Cubic Ba4Sr4Si3Ge from first principles

This crystal was modelled from BaSrSi (F-43m) by replacing 25% of the Si by Ge in an ordered pattern.

Method
Structure relaxed by HSE06 in the program VASP. Also run on that structure: r2SCAN-L (VASP). Relaxed separately: r2SCAN (VASP) and the machine-learned potential PET-MAD-S 1.6.

Computing times, on virtual CPUs of a shared Intel Xeon server
Method | k-points | One run
HSE06 (VASP) | 2×2×2 | 4.2 min on 8 CPUs
r2SCAN (VASP) | 4×4×4 | 4.7 min on 4 CPUs
r2SCAN-L (VASP) | 4×4×4 | 30 min on 2 CPUs
TPSSh (VASP) | 2×2×2 | 4.7 min on 8 CPUs
PET-MAD-S 1.6 | n/a | under 1 s on 1 CPU
One run is the wall time to compute the 12-atom cell from scratch, at fixed geometry with those k-points, plus any analysis of its bands, orbitals and charges, which differs between methods. Semilocal runs correct the energies, forces and stresses of HSE06 (VASP) for a coarse k-mesh, and a single run's time leaves them out.

r2SCAN-L is an orbital-free form of r2SCAN, which takes the density's Laplacian in place of the kinetic energy density. r2SCAN-L typically makes a semiconductor's gap 0.8 eV too narrow. The HSE06 k-mesh is coarse, which can put its gap about 0.05 eV off.

Structure
data_Ba4Sr4Si3Ge
_symmetry_space_group_name_H-M 'P-43m'
_symmetry_Int_Tables_number 215
_cell_length_a 7.848
_cell_length_b 7.848
_cell_length_c 7.848
_cell_angle_alpha 90
_cell_angle_beta 90
_cell_angle_gamma 90
loop_
_atom_site_label
_atom_site_fract_x
_atom_site_fract_y
_atom_site_fract_z
Ge1 0 0 0
Si1 0 0.5 0.5
Sr1 0.251 0.251 0.251
Ba1 0.25 0.25 0.75

Properties
Property | Method and value
Band gap (eV) | HSE06 gives 0.55, r2SCAN gives 0.32, r2SCAN-L gives 0.25
Formation energy (eV/atom) | HSE06 gives −0.406, r2SCAN gives −0.468, PET-MAD-S 1.6 gives −0.495
Volume per atom (Å³) | HSE06 gives 40.29, r2SCAN gives 40.22, PET-MAD-S 1.6 gives 39.66
Bulk modulus (GPa) | PET-MAD-S 1.6 gives 28
Harmonic-mean electron mass (m_e) | r2SCAN gives 1.125

In HSE06 the gap is direct in this ordered cell; the valence edge is mainly Ge p and Si p; the conduction edge is mainly Sr d and Ba d. Local-orbital PBEsol+D3(BJ) in the program SIESTA disagrees on the harmonic-mean electron mass, giving 0.177 m_e.

Stability
At 0 K, PET-MAD-S 1.6 finds no imaginary vibration at the zone centre.